Relaxed structures: WSi2

Films of WSi2 with (001) faces were cut to different thicknesses. Each has the bulk's composition, and bare surfaces. The in-plane lattice was held at the bulk's, and all atoms relaxed.

The (001) surface of WSi2 (I4/mmm), 3.9 Å film, relaxed in PBE (VASP):
3
Lattice="3.2293 0 0 0 3.2293 0 0 0 15.6051" pbc="T T F"
Si 0 0 6.554
W 1.615 1.615 7.803
Si 0 0 9.051

The (001) surface of WSi2 (I4/mmm), 7.9 Å film, relaxed in PBE (VASP):
6
Lattice="3.2293 0 0 0 3.2293 0 0 0 19.5393" pbc="T T F"
Si 0 0 6.568
W 1.615 1.615 7.842
Si 0 0 9.132
Si 1.615 1.615 10.408
W 0 0 11.697
Si 1.615 1.615 12.971

The (001) surface of WSi2 (I4/mmm), 11.8 Å film, relaxed in PBE (VASP):
9
Lattice="3.2293 0 0 0 3.2293 0 0 0 23.4735" pbc="T T F"
Si 0 0 6.565
W 1.615 1.615 7.83
Si 0 0 9.111
Si 1.615 1.615 10.418
W 0 0 11.737
Si 1.615 1.615 13.055
Si 0 0 14.363
W 1.615 1.615 15.644
Si 0 0 16.909

The (001) surface of WSi2 (I4/mmm), 15.7 Å film, relaxed in PBE (VASP):
12
Lattice="3.2293 0 0 0 3.2293 0 0 0 27.4078" pbc="T T F"
Si 0 0 6.553
W 1.615 1.615 7.834
Si 0 0 9.105
Si 1.615 1.615 10.41
W 0 0 11.733
Si 1.615 1.615 13.032
Si 0 0 14.375
W 1.615 1.615 15.674
Si 0 0 16.998
Si 1.615 1.615 18.302
W 0 0 19.574
Si 1.615 1.615 20.855
